Relaxed structures: KLaTi2O6

In KLaTi2O6, one La atom in 4 was replaced by Ca or Sc. All runs used one cell of 40 atoms, in which the atoms and the lattice relaxed.

KLaTi2O6 (Amm2), relaxed in LDA (VASP):
{"group": "Amm2", "cell": {"a": 7.747, "b": 5.447, "c": 5.447}, "sites": [["K", "2b", 0.5, 0, 0.0037], ["La", "2a", 0, 0, 0.0032], ["O", "2a", 0, 0, 0.5048], ["O", "2b", 0.5, 0, 0.5042], ["O", "8f", 0.229, 0.25, 0.7544], ["Ti", "4c", 0.2565, 0, 0.5034]]}

Ca substituting for La in KLaTi2O6 (Amm2), 1 in 4, relaxed in LDA (VASP):
{"group": "Amm2", "cell": {"a": 7.715, "b": 10.894, "c": 10.894}, "sites": [["Ca", "2a", 0, 0, 0.9981], ["K", "2b", 0.5, 0, 0.498], ["K", "2b", 0.5, 0, 0.9979], ["K", "4e", 0.5, 0.25, 0.7481], ["La", "2a", 0, 0, 0.498], ["La", "4d", 0, 0.25, 0.7481], ["O", "2a", 0, 0, 0.259], ["O", "2a", 0, 0, 0.7376], ["O", "2b", 0.5, 0, 0.2436], ["O", "2b", 0.5, 0, 0.752], ["O", "4d", 0, 0.2393, 0.4976], ["O", "4e", 0.5, 0.2458, 0.9982], ["O", "8f", 0.2222, 0.1251, 0.123], ["O", "8f", 0.2228, 0.1251, 0.8729], ["O", "8f", 0.2351, 0.1257, 0.6236], ["O", "8f", 0.2356, 0.1257, 0.3723], ["Ti", "4c", 0.2549, 0, 0.7496], ["Ti", "4c", 0.255, 0, 0.2465], ["Ti", "8f", 0.2549, 0.2485, 0.998]]}

Sc substituting for La in KLaTi2O6 (Amm2), 1 in 4, relaxed in LDA (VASP):
{"group": "Amm2", "cell": {"a": 7.672, "b": 10.898, "c": 10.971}, "sites": [["K", "2b", 0.5, 0, 0.5048], ["K", "2b", 0.5, 0, 0.993], ["K", "4e", 0.5, 0.2463, 0.7499], ["La", "2a", 0, 0, 0.5052], ["La", "4d", 0, 0.2447, 0.7553], ["O", "2a", 0, 0, 0.2591], ["O", "2a", 0, 0, 0.7335], ["O", "2b", 0.5, 0, 0.2251], ["O", "2b", 0.5, 0, 0.7458], ["O", "4d", 0, 0.2301, 0.4773], ["O", "4e", 0.5, 0.2406, 0.0052], ["O", "8f", 0.1958, 0.121, 0.1162], ["O", "8f", 0.2308, 0.1266, 0.8694], ["O", "8f", 0.2311, 0.1278, 0.6205], ["O", "8f", 0.253, 0.1258, 0.3678], ["Sc", "2a", 0, 0, 0.0565], ["Ti", "4c", 0.2538, 0, 0.7554], ["Ti", "4c", 0.2605, 0, 0.2562], ["Ti", "8f", 0.2536, 0.2483, 0.0006]]}
